Relaxed structures from a DFT study of Zr on Y's site in Y3Al5O12 (Ia-3d)

They can include metastable forms and reference structures, such as a clean host or a free molecule. Learned potentials proposed many of the starting structures, and made any amorphous part.

A periodic cell (Al20O48Y11Zr, charge -1), relaxed in HSE06:
80
Lattice="6.0052 6.0052 -6.0052 6.0052 6.0052 6.0052 6.0052 -6.0052 -6.0052" pbc="T T T"
O 11.621 0.567 -10.231
Al 10.507 -0.002 -9.011
O 13.25 2.392 -8.573
O 9.375 1.216 -8.42
Al 12.015 3.012 -7.493
O 8.421 3.358 -7.232
O 7.812 -0.365 -6.611
O 6.611 -4.244 -6.41
O 11.4 1.804 -6.362
O 12.615 4.228 -6.361
Al 9.023 -1.501 -6.005
Al 6.011 -0.02 -5.999
Al 12.029 0.024 -6.024
Y 9.015 1.497 -6.016
Al 9.021 4.489 -6.016
Y 15.019 4.515 -6.005
Al 6.014 5.988 -6.008
O 6.613 1.79 -5.656
O 10.236 -0.359 -5.41
O 7.785 5.569 -5.396
O 13.815 6.378 -5.409
O 8.419 -2.6 -4.764
O 14.423 2.651 -4.794
O 9.636 3.359 -4.807
Y 6.082 -3.105 -4.489
Al 6.009 3.006 -4.524
Y 12.021 3.011 -4.501
O 6.382 -0.587 -4.216
O 12.384 0.616 -4.218
O 11.661 5.417 -4.219
O 8.652 1.213 -3.62
O 15.376 4.789 -3.598
O 9.413 7.227 -3.572
O 4.807 2.414 -3.376
O 7.232 3.621 -3.427
O 13.225 8.41 -3.376
Zr 7.515 6.053 -3.053
Y 4.511 -0.001 -3.004
Al 7.514 0.005 -3.007
Y 10.518 0.005 -3.009
Al 3.013 2.995 -2.984
Al 9.006 3.02 -3.028
Al 10.528 6.007 -3.002
Y 13.521 6.008 -3.006
Al 9.016 9.009 -2.986
O 4.811 -2.411 -2.64
O 10.799 2.407 -2.646
O 13.223 3.607 -2.639
O 8.653 -1.202 -2.39
O 2.643 1.212 -2.416
O 9.385 4.806 -2.441
O 6.381 0.6 -1.795
O 5.644 5.444 -1.806
O 11.664 6.598 -1.788
Al 12.013 3 -1.503
Y 6.047 3.08 -1.526
Y 12.022 9.006 -1.513
O 8.411 2.629 -1.242
O 3.601 3.367 -1.203
O 9.641 8.659 -1.208
O 4.215 -0.363 -0.594
O 10.227 0.368 -0.616
O 7.798 6.428 -0.621
O 11.428 4.205 -0.367
Y 8.984 4.527 -0.078
Al 6.005 0.027 -0.009
Al 9.017 1.511 -0.014
Al 9.021 7.525 -0.004
Y 2.942 1.483 0.102
O 11.394 10.214 0.347
O 5.427 1.809 0.358
O 6.619 4.243 0.372
O 10.223 6.376 0.588
O 9.602 2.643 1.193
Al 6.014 3.015 1.491
O 8.649 4.796 2.4
O 4.803 3.617 2.633
Al 9.025 3.011 2.974
Al 7.516 6.008 2.996
O 6.378 5.391 4.203

A periodic cell (Al20O48Y11Zr, charge +1), relaxed in DD-RSH-CAM:
80
Lattice="6.0052 6.0052 -6.0052 6.0052 6.0052 6.0052 6.0052 -6.0052 -6.0052" pbc="T T T"
O 11.759 0.535 -10.169
Al 10.526 0 -9.011
Al 9.017 3.001 -9.005
Al 15.006 3.004 -9.002
O 13.206 2.31 -8.648
O 9.391 1.204 -8.421
Al 12.009 2.978 -7.509
O 8.425 3.374 -7.208
O 7.792 -0.363 -6.593
O 6.597 -4.219 -6.361
O 11.427 1.782 -6.361
O 12.595 4.201 -6.38
Al 9.005 -1.502 -6.005
Y 9.004 1.501 -6.01
Al 9.013 4.502 -5.984
Y 15.011 4.503 -6.008
Al 6.015 5.996 -6.01
Al 12.005 5.999 -6.007
O 6.591 1.803 -5.636
O 10.226 -0.365 -5.438
O 13.798 6.366 -5.422
O 7.816 5.641 -5.315
O 8.42 -2.65 -4.792
O 14.431 2.629 -4.809
O 9.594 3.354 -4.788
Y 6.013 -2.98 -4.513
Al 6.003 3.027 -4.508
Y 12.017 3.002 -4.507
O 6.364 -0.596 -4.217
O 12.389 0.579 -4.223
O 11.63 5.415 -4.211
O 8.632 1.218 -3.586
O 15.397 4.8 -3.595
O 9.263 7.163 -3.541
O 4.812 2.419 -3.364
O 7.2 3.697 -3.369
O 13.228 8.421 -3.367
Y 4.505 0 -3.006
Al 7.499 0 -3.005
Y 10.51 -0.002 -3.005
Al 3.011 3.003 -3.011
Al 9.002 2.999 -3.013
Zr 7.509 6.002 -3.004
Al 10.495 6.004 -3.005
Y 13.514 6.004 -3.005
O 4.812 -2.42 -2.647
O 10.796 2.431 -2.641
O 13.229 3.588 -2.644
O 9.265 4.844 -2.471
O 8.632 -1.218 -2.426
O 2.647 1.211 -2.41
O 6.364 0.595 -1.794
O 5.751 5.47 -1.845
O 11.63 6.594 -1.8
Y 6.014 2.978 -1.498
Al 12.017 2.998 -1.505
Y 12.015 9.007 -1.504
O 8.42 2.648 -1.219
O 3.609 3.378 -1.213
O 9.594 8.654 -1.223
O 7.816 6.368 -0.699
O 4.199 -0.359 -0.586
O 10.227 0.364 -0.572
O 11.407 4.212 -0.379
Y 2.996 1.507 -0.027
Al 9.005 1.5 -0.006
Y 9.002 4.496 0.02
Al 6.014 6.013 0
Al 12.004 6.01 -0.004
Al 9.013 7.506 -0.028
O 11.428 10.227 0.35
O 5.402 1.792 0.373
O 6.596 4.217 0.35
O 10.203 6.362 0.58
O 9.614 2.625 1.207
Al 6.011 3.005 1.499
O 8.652 4.792 2.404
O 4.79 3.571 2.635
Al 7.518 6.005 2.999
O 6.384 5.425 4.217

A periodic cell (Al20O48Y11Zr, net moment 1 μB), relaxed in DD-RSH-CAM:
80
Lattice="6.0052 6.0052 -6.0052 6.0052 6.0052 6.0052 6.0052 -6.0052 -6.0052" pbc="T T T"
O 11.678 0.557 -10.2
Al 10.513 -0.001 -9.011
O 13.219 2.378 -8.625
O 9.373 1.208 -8.428
Al 12.01 2.994 -7.502
O 8.424 3.363 -7.217
O 7.8 -0.366 -6.594
O 6.598 -4.223 -6.37
O 11.416 1.792 -6.361
O 12.597 4.21 -6.369
Al 9.008 -1.506 -6.003
Al 12.017 0.01 -6.015
Y 9.008 1.497 -6.01
Al 9.011 4.495 -6
Y 15.013 4.506 -6.006
Al 6.012 5.994 -6.001
O 6.592 1.793 -5.647
O 10.222 -0.366 -5.426
O 7.802 5.618 -5.385
O 13.805 6.369 -5.423
O 8.418 -2.642 -4.788
O 14.43 2.641 -4.8
O 9.605 3.355 -4.798
Y 6.024 -3.03 -4.498
Al 6.005 3.01 -4.515
Y 12.013 3.004 -4.504
O 6.369 -0.59 -4.215
O 12.378 0.587 -4.217
O 11.648 5.422 -4.215
O 8.643 1.211 -3.594
O 15.379 4.795 -3.589
O 9.344 7.194 -3.564
O 4.805 2.42 -3.368
O 7.214 3.626 -3.392
O 13.221 8.421 -3.37
Y 4.505 -0.001 -3.006
Al 7.505 -0.001 -3.006
Y 10.51 -0.001 -3.006
Al 3.007 2.999 -2.999
Al 9.004 3.009 -3.016
Zr 7.508 6.004 -3.005
Al 10.509 6.004 -3.005
Y 13.514 6.004 -3.005
Al 9.004 9 -2.995
O 4.805 -2.422 -2.643
O 10.8 2.419 -2.641
O 13.221 3.588 -2.641
O 8.643 -1.212 -2.417
O 2.642 1.208 -2.416
O 9.344 4.815 -2.447
O 6.368 0.588 -1.796
O 5.672 5.446 -1.816
O 11.648 6.587 -1.796
Y 6.024 3.029 -1.513
Al 12.013 2.997 -1.501
Y 12.013 9.005 -1.507
O 8.418 2.64 -1.223
O 3.593 3.364 -1.206
O 9.605 8.654 -1.213
O 4.206 -0.363 -0.585
O 10.222 0.364 -0.585
O 7.802 6.39 -0.627
O 11.422 4.205 -0.365
Al 6.004 0.006 -0.006
Y 2.987 1.492 0.024
Al 9.008 1.504 -0.008
Y 8.993 4.512 -0.03
Al 12.009 5.998 0
Al 9.011 7.514 -0.011
O 5.417 1.799 0.359
O 6.598 4.221 0.358
O 11.416 10.217 0.35
O 10.211 6.367 0.579
O 9.599 2.64 1.2
Al 6.008 3.006 1.495
O 8.647 4.795 2.411
O 4.794 3.584 2.635
Al 9.012 3.005 2.993
Al 7.511 6.005 3
O 6.373 5.416 4.211

A periodic cell (Al20O48Y11Zr, charge -1), relaxed in DD-RSH-CAM:
80
Lattice="6.0052 6.0052 -6.0052 6.0052 6.0052 6.0052 6.0052 -6.0052 -6.0052" pbc="T T T"
O 11.605 0.555 -10.238
Al 10.507 -0.011 -9.005
O 13.255 2.399 -8.561
O 9.374 1.206 -8.429
Al 12.011 3.013 -7.491
O 8.44 3.355 -7.23
O 7.816 -0.361 -6.596
O 6.59 -4.25 -6.431
O 11.419 1.805 -6.359
O 12.596 4.226 -6.359
Al 9.028 -1.496 -6.008
Al 6.017 -0.019 -5.993
Y 9.017 1.498 -6.014
Al 9.024 4.487 -6.017
Y 15.018 4.512 -6.004
O 6.603 1.799 -5.66
O 10.24 -0.353 -5.437
O 7.78 5.558 -5.403
O 13.818 6.368 -5.42
O 8.441 -2.578 -4.758
O 14.433 2.655 -4.803
O 9.616 3.356 -4.81
Y 6.115 -3.134 -4.491
Al 6.008 3.004 -4.521
Y 12.018 3.009 -4.503
O 6.38 -0.555 -4.213
O 12.378 0.598 -4.212
O 11.661 5.425 -4.21
O 8.659 1.207 -3.603
O 15.372 4.788 -3.579
O 9.429 7.234 -3.56
O 4.805 2.424 -3.372
O 7.221 3.584 -3.406
O 13.223 8.421 -3.367
Zr 7.514 6.143 -3.142
Y 4.512 -0.006 -2.998
Al 7.513 0.008 -3.005
Y 10.518 0.008 -3.012
Al 3.008 2.989 -2.985
Al 8.994 3.03 -3.027
Al 10.528 6.001 -2.993
Y 13.521 6.006 -3.004
Al 9.025 9.022 -2.985
O 10.795 2.434 -2.652
O 4.818 -2.429 -2.646
O 13.219 3.592 -2.644
O 9.351 4.828 -2.462
O 8.652 -1.198 -2.398
O 2.646 1.209 -2.448
O 6.377 0.588 -1.792
O 5.678 5.464 -1.826
O 11.668 6.58 -1.787
Al 12.007 3.004 -1.508
Y 6.022 3.05 -1.52
Y 12.023 9.005 -1.51
O 8.424 2.643 -1.232
O 3.59 3.364 -1.2
O 9.63 8.66 -1.206
O 4.207 -0.357 -0.575
O 10.218 0.367 -0.61
O 7.809 6.407 -0.583
O 11.439 4.201 -0.364
Al 6 0.025 -0.003
Al 9.01 1.509 -0.014
Y 9.008 4.521 -0.049
Al 6.037 6.028 -0.028
Al 9.022 7.522 -0.003
Al 12.01 11.992 -0.016
Y 2.909 1.487 0.13
O 11.405 10.212 0.346
O 5.453 1.808 0.36
O 6.606 4.232 0.357
O 10.226 6.373 0.577
O 9.576 2.641 1.193
Al 6.02 3.015 1.492
O 8.654 4.793 2.412
O 4.812 3.611 2.635
Al 9.03 3.004 2.976
Al 7.518 6.006 2.993
O 6.378 5.4 4.199
